Relaxed structures: HfZrSi2O8

A uniaxial stress strained HfZrSi2O8 along [001]. Positive strain is tensile. The atoms and the rest of the lattice relaxed, so that the only stress is the imposed one.

HfZrSi2O8 (I-4m2), +1% uniaxial strain along [001], relaxed in PBE (Quantum ESPRESSO):
{"group": "I-4m2", "cell": {"a": 6.64, "c": 6.077}, "sites": [["Hf", "2d", 0, 0.5, 0.75], ["O", "8i", 0, 0.1849, 0.6795], ["O", "8i", 0, 0.3163, 0.0692], ["Si", "2b", 0, 0, 0.5], ["Si", "2c", 0, 0.5, 0.25], ["Zr", "2a", 0, 0, 0]]}

HfZrSi2O8 (I-4m2), +2% uniaxial strain along [001], relaxed in PBE (Quantum ESPRESSO):
{"group": "I-4m2", "cell": {"a": 6.619, "c": 6.137}, "sites": [["Hf", "2d", 0, 0.5, 0.75], ["O", "8i", 0, 0.1852, 0.6789], ["O", "8i", 0, 0.316, 0.0699], ["Si", "2b", 0, 0, 0.5], ["Si", "2c", 0, 0.5, 0.25], ["Zr", "2a", 0, 0, 0]]}

HfZrSi2O8 (I-4m2), +3% uniaxial strain along [001], relaxed in PBE (Quantum ESPRESSO):
{"group": "I-4m2", "cell": {"a": 6.598, "c": 6.197}, "sites": [["Hf", "2d", 0, 0.5, 0.75], ["O", "8i", 0, 0.1855, 0.6781], ["O", "8i", 0, 0.3156, 0.0707], ["Si", "2b", 0, 0, 0.5], ["Si", "2c", 0, 0.5, 0.25], ["Zr", "2a", 0, 0, 0]]}

HfZrSi2O8 (I-4m2), +3% uniaxial strain along [001], other dimensions held, relaxed in PBE (Quantum ESPRESSO):
{"group": "I-4m2", "cell": {"a": 6.659, "c": 6.197}, "sites": [["Hf", "2d", 0, 0.5, 0.75], ["O", "8i", 0, 0.1847, 0.6786], ["O", "8i", 0, 0.3165, 0.0701], ["Si", "2b", 0, 0, 0.5], ["Si", "2c", 0, 0.5, 0.25], ["Zr", "2a", 0, 0, 0]]}
